Relaxed structures: CdHgZnS3

In CdHgZnS3, every S atom was replaced by Se or Te. Each began in the structure of CdHgZnS3, and the atoms and the lattice relaxed within its symmetry.

CdHgZnS3 (Pmm2), relaxed in PBEsol:
{"group": "Pmm2", "cell": {"a": 3.994, "b": 12.051, "c": 5.707}, "sites": [["Cd", "2g", 0, 0.3374, 0.0015], ["Hg", "2h", 0.5, 0.1637, 0.5033], ["S", "1b", 0, 0.5, 0.2798], ["S", "1c", 0.5, 0, 0.782], ["S", "2g", 0, 0.1586, 0.2294], ["S", "2h", 0.5, 0.3435, 0.7352], ["Zn", "1a", 0, 0, 0.0006], ["Zn", "1d", 0.5, 0.5, 0.4989]]}

CdHgZnSe3 (Pmm2), relaxed in PBEsol:
{"group": "Pmm2", "cell": {"a": 4.188, "b": 12.61, "c": 5.965}, "sites": [["Cd", "2g", 0, 0.3375, 0.001], ["Hg", "2h", 0.5, 0.1636, 0.5023], ["Se", "1b", 0, 0.5, 0.2781], ["Se", "1c", 0.5, 0, 0.7801], ["Se", "2g", 0, 0.1594, 0.2312], ["Se", "2h", 0.5, 0.3425, 0.7365], ["Zn", "1a", 0, 0, 0.0007], ["Zn", "1d", 0.5, 0.5, 0.4992]]}

CdHgZnTe3 (Pmm2), relaxed in PBEsol:
{"group": "Pmm2", "cell": {"a": 4.485, "b": 13.472, "c": 6.359}, "sites": [["Cd", "2g", 0, 0.3365, 0.0007], ["Hg", "2h", 0.5, 0.1637, 0.5014], ["Te", "1b", 0, 0.5, 0.2743], ["Te", "1c", 0.5, 0, 0.7753], ["Te", "2g", 0, 0.16, 0.2356], ["Te", "2h", 0.5, 0.3407, 0.7377], ["Zn", "1a", 0, 0, 0.0001], ["Zn", "1d", 0.5, 0.5, 0.4994]]}

CdHgZnSe3 (Pmm2), held on the lattice of CdHgZnS3, relaxed in r2SCAN:
{"group": "Pmm2", "cell": {"a": 4.022, "b": 12.152, "c": 5.759}, "sites": [["Cd", "2g", 0, 0.3373, 0.0026], ["Hg", "2h", 0.5, 0.1638, 0.5056], ["Se", "1b", 0, 0.5, 0.279], ["Se", "1c", 0.5, 0, 0.7827], ["Se", "2g", 0, 0.1587, 0.2294], ["Se", "2h", 0.5, 0.344, 0.7349], ["Zn", "1a", 0, 0, 0.9987], ["Zn", "1d", 0.5, 0.5, 0.4946]]}

CdHgZnSe3 (Pmm2), held on the lattice of CdHgZnS3, relaxed in PBEsol:
{"group": "Pmm2", "cell": {"a": 3.994, "b": 12.051, "c": 5.707}, "sites": [["Cd", "2g", 0, 0.3375, 0.0027], ["Hg", "2h", 0.5, 0.1641, 0.5049], ["Se", "1b", 0, 0.5, 0.2795], ["Se", "1c", 0.5, 0, 0.7819], ["Se", "2g", 0, 0.1589, 0.2295], ["Se", "2h", 0.5, 0.3438, 0.7358], ["Zn", "1a", 0, 0, 0.9978], ["Zn", "1d", 0.5, 0.5, 0.495]]}
